Relaxed structures: BiMn2SbO6

Biaxial strain was applied to BiMn2SbO6 in the (0001) plane. Positive strain is tensile. The atoms and the rest of the lattice relaxed, so that the only stress is the imposed one.

BiMn2SbO6 (R3), +0.75% biaxial strain in the (0001) plane, spin-polarized, relaxed in PBEsol (VASP):
{"group": "R3", "cell": {"a": 5.561, "c": 13.63}, "sites": [["Bi", "3a", 0, 0, 0.0037], ["Mn", "3a", 0, 0, 0.2796], ["Mn", "3a", 0, 0, 0.7858], ["O", "9b", 0.0159, 0.5666, 0.545], ["O", "9b", 0.0246, 0.4501, 0.0497], ["Sb", "3a", 0, 0, 0.4929]]}

BiMn2SbO6 (R3), +1.5% biaxial strain in the (0001) plane, spin-polarized, relaxed in PBEsol (VASP):
{"group": "R3", "cell": {"a": 5.602, "c": 13.555}, "sites": [["Bi", "3a", 0, 0, 0.9964], ["Mn", "3a", 0, 0, 0.2147], ["Mn", "3a", 0, 0, 0.7208], ["O", "9b", 0.1176, 0.768, 0.788], ["O", "9b", 0.1178, 0.3592, 0.2835], ["Sb", "3a", 0, 0, 0.5073]]}

BiMn2SbO6 (R3), +2.25% biaxial strain in the (0001) plane, spin-polarized, relaxed in PBEsol (VASP):
{"group": "R3", "cell": {"a": 5.644, "c": 13.476}, "sites": [["Bi", "3a", 0, 0, 0.9965], ["Mn", "3a", 0, 0, 0.2152], ["Mn", "3a", 0, 0, 0.7211], ["O", "9b", 0.1183, 0.7685, 0.7878], ["O", "9b", 0.1185, 0.3606, 0.2835], ["Sb", "3a", 0, 0, 0.5074]]}

BiMn2SbO6 (R3), +2.25% biaxial strain in the (0001) plane, other dimensions held, spin-polarized, relaxed in PBEsol (VASP):
{"group": "R3", "cell": {"a": 5.644, "c": 13.713}, "sites": [["Bi", "3a", 0, 0, 0.9992], ["Mn", "3a", 0, 0, 0.214], ["Mn", "3a", 0, 0, 0.7209], ["O", "9b", 0.123, 0.3584, 0.2829], ["O", "9b", 0.1244, 0.7736, 0.7869], ["Sb", "3a", 0, 0, 0.5103]]}
